Relaxed structures: SnZrO3

In SnZrO3, every Zr atom was replaced by Ti or Hf. Each began in the structure of SnZrO3, and the atoms and the lattice relaxed within its symmetry.

SnHfO3 (Pm-3m), unstable to distortion according to a learned potential, relaxed in PBEsol (Quantum ESPRESSO):
{"group": "Pm-3m", "cell": {"a": 4.105}, "sites": [["Hf", "1b", 0.5, 0.5, 0.5], ["O", "3c", 0, 0.5, 0.5], ["Sn", "1a", 0, 0, 0]]}

SnTiO3 (Pm-3m), held on the lattice of SnZrO3, relaxed in PBEsol (Quantum ESPRESSO):
{"group": "Pm-3m", "cell": {"a": 4.128}, "sites": [["O", "3c", 0, 0.5, 0.5], ["Sn", "1a", 0, 0, 0], ["Ti", "1b", 0.5, 0.5, 0.5]]}
